Relaxed structures: Zn3STe2

One point defect at a time was put into Zn3STe2: S vacancy; S-on-Te antisite (site 1 of 2); H interstitial. The perfect cell has 36 atoms. Its lattice was held, and the atoms relaxed.

Zn3STe2 (P63mc), relaxed in HSE06:
{"group": "P6_3mc", "cell": {"a": 4.178, "c": 20.575}, "sites": [["S", "2b", "1/3", "2/3", 0.6255], ["Te", "2b", "1/3", "2/3", 0.2857], ["Te", "2b", "1/3", "2/3", 0.9624], ["Zn", "2b", "1/3", "2/3", 0.1563], ["Zn", "2b", "1/3", "2/3", 0.5114], ["Zn", "2b", "1/3", "2/3", 0.8338]]}

A neutral S vacancy in Zn3STe2 (P63mc), 36-atom cell, relaxed in HSE06:
35
Lattice="-6.2668 -3.6181 0 0 7.2362 0 0 0 -20.5755" pbc="T T T"
Zn -6.122 -1.311 -20.45
Zn -4.015 2.34 -20.45
Zn -1.713 5.813 -19.899
S -0.079 2.434 -18.073
S -4.236 2.469 -18.073
Zn -0.504 5.115 -17.794
Zn -4.865 -2.724 -17.217
Zn -2.162 1.957 -17.217
Te -0.107 4.886 -14.938
Te -4.294 -2.35 -14.696
Te -2.201 1.276 -14.696
Zn -2.097 -1.201 -13.77
Zn -4.353 2.443 -13.74
Zn -0.114 2.549 -13.74
Te -2.114 -1.192 -11.114
Te -4.23 2.423 -11.094
Te -0.036 2.452 -11.094
Zn -4.207 -2.396 -10.086
Zn -2.118 1.223 -10.086
Zn -0.031 4.842 -10.03
S -6.234 1.187 -7.689
S -2.06 1.191 -7.735
S -4.15 4.807 -7.735
Zn -2.065 6.016 -7.075
Zn -6.23 -1.247 -7.042
Zn -4.124 2.4 -7.042
Te -6.16 -1.311 -4.368
Te -4.033 2.372 -4.368
Te -1.991 5.973 -4.424
Zn -6.149 1.138 -3.489
Zn -1.981 1.1 -3.317
Zn -4.032 4.783 -3.317
Te -6.094 1.106 -0.862
Te -1.926 0.96 -0.649
Te -3.884 4.806 -0.649

A neutral S vacancy in Zn3STe2 (P63mc), 36-atom cell, relaxed in PBEsol:
35
Lattice="-6.1858 -3.5714 0 0 7.1427 0 0 0 -20.313" pbc="T T T"
Zn -6.044 -1.283 -20.198
Zn -3.972 2.304 -20.198
Zn -1.69 5.737 -19.575
S -4.22 2.414 -17.853
S -0.077 2.447 -17.853
Zn -0.452 5.023 -17.559
Zn -4.809 -2.683 -17.018
Zn -2.143 1.934 -17.018
Te -0.097 4.818 -14.771
Te -4.23 -2.319 -14.522
Te -2.169 1.252 -14.522
Zn -4.293 2.41 -13.575
Zn -0.11 2.513 -13.575
Zn -2.06 5.951 -13.597
Te -2.084 -1.178 -10.977
Te -4.177 2.39 -10.961
Te -0.034 2.423 -10.961
Zn -4.154 -2.366 -9.961
Zn -2.09 1.209 -9.961
Zn -0.03 4.779 -9.894
S -6.151 1.17 -7.58
S -2.033 1.177 -7.636
S -4.098 4.743 -7.636
Zn -6.151 -1.232 -6.951
Zn -4.07 2.371 -6.951
Zn -2.042 5.941 -6.996
Te -1.971 5.899 -4.374
Te -6.082 -1.301 -4.302
Te -3.976 2.346 -4.302
Zn -6.074 1.126 -3.453
Zn -1.958 1.08 -3.252
Zn -3.976 4.727 -3.252
Te -6.043 1.108 -0.856
Te -1.903 0.93 -0.618
Te -3.818 4.754 -0.618

A neutral S vacancy in Zn3STe2 (P63mc), 36-atom cell, relaxed in r2SCAN:
35
Lattice="-6.235 -3.5998 0 0 7.1995 0 0 0 -20.4586" pbc="T T T"
Zn -6.087 -1.301 -20.336
Zn -3.995 2.323 -20.336
Zn -1.699 5.78 -19.746
S -4.229 2.447 -17.974
S -0.077 2.439 -17.974
Zn -0.499 5.087 -17.685
Zn -4.848 -2.711 -17.131
Zn -2.154 1.954 -17.131
Te -0.106 4.861 -14.86
Te -4.268 -2.336 -14.624
Te -2.189 1.264 -14.624
Zn -2.084 -1.197 -13.692
Zn -4.327 2.432 -13.671
Zn -0.113 2.531 -13.671
Te -2.103 -1.186 -11.052
Te -4.21 2.411 -11.037
Te -0.036 2.44 -11.037
Zn -4.188 -2.384 -10.032
Zn -2.108 1.219 -10.032
Zn -0.031 4.817 -9.974
S -2.049 1.186 -7.694
S -4.13 4.782 -7.694
S -6.201 1.18 -7.646
Zn -6.198 -1.241 -7
Zn -4.103 2.389 -7
Zn -2.055 5.986 -7.037
Te -1.982 5.944 -4.399
Te -6.128 -1.306 -4.337
Te -4.011 2.36 -4.337
Zn -6.12 1.133 -3.468
Zn -1.97 1.092 -3.288
Zn -4.009 4.76 -3.288
Te -6.07 1.105 -0.854
Te -1.912 0.95 -0.632
Te -3.858 4.781 -0.632

A neutral S-on-Te antisite (site 1 of 2) in Zn3STe2 (P63mc), 36-atom cell, relaxed in HSE06:
{"group": "P31m", "cell": {"a": 7.236, "c": 20.575}, "sites": [["S", "1a", 0, 0, 0.3743], ["S", "1a", 0, 0, 0.7151], ["S", "2b", "1/3", "2/3", 0.3777], ["S", "3c", 0, 0.6707, 0.871], ["Te", "1a", 0, 0, 0.0373], ["Te", "2b", "1/3", "2/3", 0.0349], ["Te", "2b", "1/3", "2/3", 0.7127], ["Te", "3c", 0, 0.6652, 0.2143], ["Te", "3c", 0, 0.6716, 0.5414], ["Zn", "1a", 0, 0, 0.1667], ["Zn", "1a", 0, 0, 0.488], ["Zn", "1a", 0, 0, 0.8344], ["Zn", "2b", "1/3", "2/3", 0.1645], ["Zn", "2b", "1/3", "2/3", 0.493], ["Zn", "2b", "1/3", "2/3", 0.8413], ["Zn", "3c", 0, 0.6647, 0.3447], ["Zn", "3c", 0, 0.6697, 0.9857], ["Zn", "3c", 0, 0.6956, 0.6716]]}

A neutral S-on-Te antisite (site 1 of 2) in Zn3STe2 (P63mc), 36-atom cell, relaxed in PBEsol:
{"group": "P31m", "cell": {"a": 7.143, "c": 20.313}, "sites": [["S", "1a", 0, 0, 0.3738], ["S", "1a", 0, 0, 0.7154], ["S", "2b", "1/3", "2/3", 0.3777], ["S", "3c", 0, 0.6708, 0.8707], ["Te", "1a", 0, 0, 0.0376], ["Te", "2b", "1/3", "2/3", 0.0349], ["Te", "2b", "1/3", "2/3", 0.7126], ["Te", "3c", 0, 0.6649, 0.2145], ["Te", "3c", 0, 0.672, 0.5416], ["Zn", "1a", 0, 0, 0.1669], ["Zn", "1a", 0, 0, 0.4875], ["Zn", "1a", 0, 0, 0.8345], ["Zn", "2b", "1/3", "2/3", 0.1642], ["Zn", "2b", "1/3", "2/3", 0.493], ["Zn", "2b", "1/3", "2/3", 0.8416], ["Zn", "3c", 0, 0.6644, 0.345], ["Zn", "3c", 0, 0.67, 0.9855], ["Zn", "3c", 0, 0.6964, 0.6716]]}

A neutral S-on-Te antisite (site 1 of 2) in Zn3STe2 (P63mc), 36-atom cell, relaxed in r2SCAN:
{"group": "P31m", "cell": {"a": 7.2, "c": 20.459}, "sites": [["S", "1a", 0, 0, 0.3743], ["S", "1a", 0, 0, 0.7151], ["S", "2b", "1/3", "2/3", 0.3777], ["S", "3c", 0, 0.6709, 0.871], ["Te", "1a", 0, 0, 0.0373], ["Te", "2b", "1/3", "2/3", 0.0349], ["Te", "2b", "1/3", "2/3", 0.7127], ["Te", "3c", 0, 0.6651, 0.2143], ["Te", "3c", 0, 0.6717, 0.5414], ["Zn", "1a", 0, 0, 0.1667], ["Zn", "1a", 0, 0, 0.4879], ["Zn", "1a", 0, 0, 0.8343], ["Zn", "2b", "1/3", "2/3", 0.1644], ["Zn", "2b", "1/3", "2/3", 0.493], ["Zn", "2b", "1/3", "2/3", 0.8414], ["Zn", "3c", 0, 0.6647, 0.3447], ["Zn", "3c", 0, 0.6698, 0.9857], ["Zn", "3c", 0, 0.6959, 0.6716]]}

A neutral H interstitial in Zn3STe2 (P63mc), 36-atom cell, spin-polarized, relaxed in HSE06:
37
Lattice="-6.2668 -3.6181 0 0 7.2362 0 0 0 -20.5755" pbc="T T T"
Zn -2.112 -1.182 -20.35
Zn -4.224 2.435 -20.329
Zn -0.034 2.457 -20.329
S -2.095 -1.192 -18.006
S -4.194 2.426 -17.984
S -0.011 2.435 -17.984
Zn -4.177 -2.391 -17.375
Zn -2.098 1.211 -17.375
Zn -0.016 4.844 -17.359
Te -6.26 1.212 -14.698
Te -2.068 1.176 -14.716
Te -4.132 4.837 -14.716
Zn -6.245 -1.22 -13.774
Zn -4.146 2.416 -13.774
Zn -2.062 6.025 -13.642
Te -6.221 -1.26 -11.139
Te -4.099 2.415 -11.139
Te -2.018 6 -10.983
Zn -6.129 1.137 -10.161
Zn -2.048 1.217 -10.069
Zn -4.158 4.799 -10.069
S -5.803 0.949 -7.841
S -4.283 -2.453 -7.727
S -2.097 1.333 -7.727
H -0.895 5.351 -7.495
Zn -6.263 -1.321 -7.041
Zn -2.416 -1.007 -7.043
Zn -4.067 2.482 -7.041
Te -2.195 -1.134 -4.379
Te -0.075 2.45 -4.393
Te -4.239 2.474 -4.393
Zn -0.079 4.88 -3.458
Zn -4.256 -2.359 -3.377
Zn -2.165 1.262 -3.377
Te -0.034 4.854 -0.798
Te -4.219 -2.384 -0.744
Te -2.125 1.244 -0.744

A neutral H interstitial in Zn3STe2 (P63mc), 36-atom cell, spin-polarized, relaxed in PBEsol:
37
Lattice="-6.1858 -3.5714 0 0 7.1427 0 0 0 -20.313" pbc="T T T"
Zn -2.081 -1.169 -20.086
Zn -4.167 2.402 -20.066
Zn -0.031 2.424 -20.066
S -2.065 -1.179 -17.772
S -4.138 2.393 -17.75
S -0.009 2.402 -17.75
Zn -4.121 -2.361 -17.162
Zn -2.069 1.194 -17.162
Zn -0.015 4.781 -17.145
Te -6.181 1.198 -14.513
Te -2.039 1.154 -14.531
Te -4.072 4.776 -14.531
Zn -6.163 -1.205 -13.603
Zn -4.091 2.384 -13.603
Zn -2.033 5.946 -13.452
Te -6.144 -1.242 -11.002
Te -4.05 2.386 -11.002
Te -1.994 5.923 -10.827
Zn -6.05 1.122 -10.026
Zn -2.026 1.208 -9.942
Zn -4.112 4.737 -9.942
S -5.731 0.938 -7.728
S -4.231 -2.416 -7.629
S -2.077 1.316 -7.629
H -0.87 5.274 -7.384
Zn -2.405 -0.982 -6.981
Zn -0.003 2.262 -6.946
Zn -4.014 2.459 -6.946
Te -2.162 -1.123 -4.348
Te -4.184 2.444 -4.334
Te -0.076 2.417 -4.334
Zn -0.08 4.818 -3.409
Zn -4.195 -2.323 -3.332
Zn -2.138 1.239 -3.332
Te -0.032 4.79 -0.791
Te -4.161 -2.354 -0.736
Te -2.095 1.224 -0.736

A neutral H interstitial in Zn3STe2 (P63mc), 36-atom cell, spin-polarized, relaxed in r2SCAN:
37
Lattice="-6.235 -3.5998 0 0 7.1995 0 0 0 -20.4586" pbc="T T T"
Zn -2.106 -1.174 -20.235
Zn -4.206 2.425 -20.215
Zn -0.038 2.446 -20.215
S -2.085 -1.186 -17.905
S -4.174 2.415 -17.884
S -0.013 2.423 -17.884
Zn -4.157 -2.378 -17.276
Zn -2.088 1.205 -17.276
Zn -0.018 4.82 -17.26
Te -6.225 1.205 -14.613
Te -2.054 1.166 -14.631
Te -4.106 4.811 -14.631
Zn -6.21 -1.216 -13.696
Zn -4.121 2.402 -13.696
Zn -2.047 5.992 -13.556
Te -6.183 -1.255 -11.076
Te -4.074 2.398 -11.076
Te -2.002 5.966 -10.91
Zn -6.09 1.127 -10.096
Zn -2.031 1.211 -10.012
Zn -4.134 4.769 -10.012
S -5.766 0.94 -7.791
S -4.258 -2.445 -7.683
S -2.08 1.326 -7.683
H -0.906 5.333 -7.455
Zn -6.226 -1.314 -6.998
Zn -2.398 -1.005 -7.016
Zn -4.044 2.465 -6.998
Te -2.188 -1.126 -4.367
Te -0.084 2.441 -4.366
Te -4.226 2.467 -4.366
Zn -4.238 -2.339 -3.36
Zn -2.163 1.256 -3.36
Zn -0.086 4.86 -3.436
Te -0.039 4.833 -0.794
Te -4.201 -2.369 -0.742
Te -2.118 1.238 -0.742
